Relaxed structures: Ti6Pb2O

In Ti6Pb2O, one Pb atom in 6 was replaced by Sn or Bi. All runs used one cell of 27 atoms, in which the atoms and the lattice relaxed.

Ti6Pb2O (P-3m1), relaxed in r2SCAN+SOC:
{"group": "P-3m1", "cell": {"a": 5.964, "c": 4.808}, "sites": [["O", "1a", 0, 0, 0], ["Pb", "2d", "1/3", "2/3", 0.2385], ["Ti", "6i", 0.1617, 0.3234, 0.735]]}

Ti6Pb2O (P-3m1), relaxed in HSE06:
{"group": "P-3m1", "cell": {"a": 5.95, "c": 4.792}, "sites": [["O", "1a", 0, 0, 0], ["Pb", "2d", "1/3", "2/3", 0.2359], ["Ti", "6i", 0.1608, 0.3217, 0.734]]}

Sn substituting for Pb in Ti6Pb2O (P-3m1), 1 in 6, relaxed in r2SCAN:
{"group": "R3", "cell": {"a": 10.333, "c": 14.405}, "sites": [["O", "9b", 0.0001, 0.3312, 0.9998], ["Pb", "3a", 0, 0, 0.0803], ["Pb", "3a", 0, 0, 0.4129], ["Pb", "9b", 0.0005, 0.6657, 0.9204], ["Sn", "3a", 0, 0, 0.7464], ["Ti", "9b", 0.0016, 0.1714, 0.58], ["Ti", "9b", 0.0037, 0.498, 0.4212], ["Ti", "9b", 0.1606, 0.4931, 0.9117], ["Ti", "9b", 0.1616, 0.3336, 0.0882], ["Ti", "9b", 0.1621, 0.3366, 0.4216], ["Ti", "9b", 0.164, 0.4963, 0.5771]]}

Sn substituting for Pb in Ti6Pb2O (P-3m1), 1 in 6, relaxed in PBEsol:
{"group": "R3", "cell": {"a": 10.263, "c": 14.253}, "sites": [["O", "9b", 0.0023, 0.3352, 0.9998], ["Pb", "3a", 0, 0, 0.4139], ["Pb", "3a", 0, 0, 0.7465], ["Pb", "9b", 0.0005, 0.6659, 0.2533], ["Sn", "3a", 0, 0, 0.0801], ["Ti", "9b", 0.0014, 0.1713, 0.9139], ["Ti", "9b", 0.0034, 0.4977, 0.754], ["Ti", "9b", 0.1602, 0.4929, 0.2458], ["Ti", "9b", 0.1613, 0.3335, 0.4208], ["Ti", "9b", 0.1617, 0.3364, 0.7543], ["Ti", "9b", 0.1638, 0.4962, 0.9112]]}

Sn substituting for Pb in Ti6Pb2O (P-3m1), 1 in 6, relaxed in r2SCAN+SOC:
{"group": "R3", "cell": {"a": 10.315, "c": 14.406}, "sites": [["O", "9b", 0.0003, 0.3314, 0.3331], ["Pb", "3a", 0, 0, 0.4136], ["Pb", "3a", 0, 0, 0.7463], ["Pb", "9b", 0.0004, 0.6658, 0.2537], ["Sn", "3a", 0, 0, 0.0797], ["Ti", "9b", 0.0015, 0.1712, 0.9133], ["Ti", "9b", 0.0035, 0.498, 0.7546], ["Ti", "9b", 0.1611, 0.4936, 0.245], ["Ti", "9b", 0.1619, 0.3336, 0.4217], ["Ti", "9b", 0.1623, 0.3364, 0.755], ["Ti", "9b", 0.1641, 0.4966, 0.9105]]}

Sn substituting for Pb in Ti6Pb2O (P-3m1), 1 in 6, relaxed in HSE06:
{"group": "R3", "cell": {"a": 10.29, "c": 14.353}, "sites": [["O", "9b", 0.0001, 0.3311, 0.333], ["Pb", "3a", 0, 0, 0.413], ["Pb", "3a", 0, 0, 0.7453], ["Pb", "9b", 0.0006, 0.6655, 0.2545], ["Sn", "3a", 0, 0, 0.079], ["Ti", "9b", 0.0019, 0.1721, 0.913], ["Ti", "9b", 0.0041, 0.4977, 0.7549], ["Ti", "9b", 0.1599, 0.4923, 0.2447], ["Ti", "9b", 0.1607, 0.3338, 0.422], ["Ti", "9b", 0.1618, 0.3369, 0.7555], ["Ti", "9b", 0.1635, 0.4959, 0.91]]}

Bi substituting for Pb in Ti6Pb2O (P-3m1), 1 in 6, relaxed in r2SCAN:
{"group": "R3", "cell": {"a": 10.359, "c": 14.425}, "sites": [["Bi", "3a", 0, 0, 0.7459], ["O", "9b", 0.0001, 0.3343, 0.6667], ["Pb", "3a", 0, 0, 0.0799], ["Pb", "3a", 0, 0, 0.4128], ["Pb", "9b", 0, 0.6668, 0.5871], ["Ti", "9b", 0.0001, 0.495, 0.755], ["Ti", "9b", 0.0001, 0.1732, 0.5782], ["Ti", "9b", 0.0005, 0.4945, 0.0881], ["Ti", "9b", 0.1611, 0.3338, 0.7549], ["Ti", "9b", 0.1615, 0.4945, 0.9118], ["Ti", "9b", 0.1617, 0.4951, 0.5786]]}

Bi substituting for Pb in Ti6Pb2O (P-3m1), 1 in 6, relaxed in PBEsol:
{"group": "R3", "cell": {"a": 10.291, "c": 14.266}, "sites": [["Bi", "3a", 0, 0, 0.0798], ["O", "9b", 0, 0.3343, 0], ["Pb", "3a", 0, 0, 0.4136], ["Pb", "3a", 0, 0, 0.7466], ["Pb", "9b", 0, 0.6666, 0.5867], ["Ti", "9b", 0.0001, 0.495, 0.0877], ["Ti", "9b", 0.0001, 0.1718, 0.2459], ["Ti", "9b", 0.0001, 0.1732, 0.9123], ["Ti", "9b", 0.0004, 0.4943, 0.4208], ["Ti", "9b", 0.161, 0.3338, 0.0875], ["Ti", "9b", 0.1614, 0.4944, 0.2458]]}

Bi substituting for Pb in Ti6Pb2O (P-3m1), 1 in 6, relaxed in r2SCAN+SOC:
{"group": "R3", "cell": {"a": 10.339, "c": 14.427}, "sites": [["Bi", "3a", 0, 0, 0.0793], ["O", "9b", 0.001, 0.3335, 0.3334], ["Pb", "3a", 0, 0, 0.4132], ["Pb", "3a", 0, 0, 0.7461], ["Pb", "9b", 0, 0.6666, 0.5871], ["Ti", "9b", 0.0001, 0.1729, 0.9114], ["Ti", "9b", 0.0001, 0.1715, 0.2453], ["Ti", "9b", 0.0001, 0.4953, 0.0884], ["Ti", "9b", 0.0007, 0.495, 0.4215], ["Ti", "9b", 0.1614, 0.334, 0.0883], ["Ti", "9b", 0.1619, 0.4949, 0.2451]]}

Bi substituting for Pb in Ti6Pb2O (P-3m1), 1 in 6, relaxed in HSE06:
{"group": "R3", "cell": {"a": 10.314, "c": 14.371}, "sites": [["Bi", "3a", 0, 0, 0.078], ["O", "9b", 0.0003, 0.3351, 0.0001], ["Pb", "3a", 0, 0, 0.4127], ["Pb", "3a", 0, 0, 0.7454], ["Pb", "9b", 0.0004, 0.6668, 0.5879], ["Ti", "9b", 0.0003, 0.4947, 0.0887], ["Ti", "9b", 0.0004, 0.1742, 0.9114], ["Ti", "9b", 0.1602, 0.3334, 0.755], ["Ti", "9b", 0.1603, 0.3335, 0.0885], ["Ti", "9b", 0.1608, 0.4936, 0.2447], ["Ti", "9b", 0.1618, 0.4951, 0.9115]]}
